Crystal record: BaCdS2 (R-3m)

BaCdS2 was modelled from BaHgS2 (R-3m) by replacing Hg by Cd.

How was it computed?
The geometry is from HSE06 (VASP, 520 eV cutoff) under symmetry constraints. Single-point runs followed with G0W0@r2SCAN (VASP). Values from r2SCAN (VASP) and the machine-learned potential PET-OMat-S follow a separate relaxation.

Computing times, on virtual CPUs of a shared Intel Xeon server
Method | k-points | One run
HSE06 (VASP) | 5×5×5 | not given
r2SCAN (VASP) | 7×7×7 | not given
rMS-RPBEl (VASP) | 7×7×7 | not given
SCAN (GPAW) | 7×7×7 | 11 min on 2 CPUs
RS-DDH (VASP) | 4×4×4 | not given
G0W0@r2SCAN (VASP) | 4×4×4 | not given
evGW0@r2SCAN (VASP) | 3×3×3 | not given
PET-OMat-S | n/a | under 1 s on 1 CPU
One run is the wall time to compute the 4-atom cell from scratch, at fixed geometry with those k-points, plus any analysis of its bands, orbitals and charges, which differs between methods. One run of RS-DDH (VASP) leaves out the run for its permittivity. Semilocal runs correct the energies, forces and stresses of HSE06 (VASP) for a coarse k-mesh, and a single run's time leaves them out.

The G0W0@r2SCAN gap is rough, as its basis and k-mesh aren't fully converged. The formation energy's elemental references include the S8 molecule.

Where are the atoms?
Trigonal, R-3m (No. 166, hexagonal axes), with a = 4.862 Å, c = 22.851 Å
S 6c (0, 0, 0.3987)
Ba 3a (0, 0, 0)
Cd 3b (0, 0, 1/2)

Ba has 6 S at 3.18 Å.

What does the calculation predict?
Property | HSE06 | G0W0@r2SCAN | r2SCAN | PET-OMat-S
Band gap (eV) | 3.18 | 3.94 | 2.53 | n/a
Formation energy (eV/atom) | −1.322 | n/a | −1.381 | −1.200
Volume per atom (Å³) | 38.99 | n/a | 38.82 | 39.91
Bulk modulus (GPa) | n/a | n/a | n/a | 25
Highest TO phonon at Γ (cm⁻¹) | n/a | n/a | 392 | 378

In HSE06 the gap is indirect. The self-consistent evGW0@r2SCAN in the program VASP gives a band gap of 4.16 eV.

What is known of its stability?
At 0 K, PBEsol in the program VASP finds almost no stiffness against one strain.